Monoclinic TaNb5As3P3 from first principles

The starting structure is that of NbP (I4_1md), with 1/2 of the P replaced by As and 1/6 of the Nb replaced by Ta in one ordered arrangement.

Structure relaxed by PBEsol in the program VASP. Also run on that structure: LAK (VASP). Relaxed separately: the machine-learned potential MACE-MPA-0.

Computing times, on virtual CPUs of a shared server
Method | k-points | One run
PBEsol (VASP) | 9×9×3 | 2.9 min on 4 CPUs
LAK (VASP) | 9×9×3 | 5.8 min on 6 CPUs
MACE-MPA-0 | n/a | under 1 s on 1 CPU
One run is the wall time to compute the 12-atom cell from scratch, at fixed geometry with those k-points, plus any analysis of its bands, orbitals and charges, which differs between methods.

The density of states is a broadened average over interpolated bands, and can be 20% or more from the value at the Fermi level itself. The formation energy's elemental references include orthorhombic P.

Monoclinic, Cm (No. 8), with a = 11.928 Å, b = 3.380 Å, c = 10.124 Å, β = 106.4°
P 2a (0.0844, 0, 0.0308), 2a (0.0817, 0, 0.3601), 2a (0.8316, 0, 0.4416)
As 2a (0.8339, 0, 0.1139), 2a (0.0808, 0, 0.6917), 2a (0.8316, 0, 0.7763)
Nb 2a (0.5058, 0, 0.1692), 2a (0.2482, 0, 0.2540), 2a (0.4970, 0, 0.4925), 2a (0.5031, 0, 0.8413), 2a (0.2478, 0, 0.9193)
Ta 2a (0.2499, 0, 0.5746)

At 0 K, MACE-MPA-0 finds no imaginary vibration in a supercell of 24 atoms.

Property | Method and value
Formation energy (eV/atom) | PBEsol gives −0.904, MACE-MPA-0 gives −0.789
Bulk modulus (GPa) | MACE-MPA-0 gives 199
Density of states within 0.4 eV of E_F (states/eV per atom) | PBEsol gives 0.26, LAK gives 0.21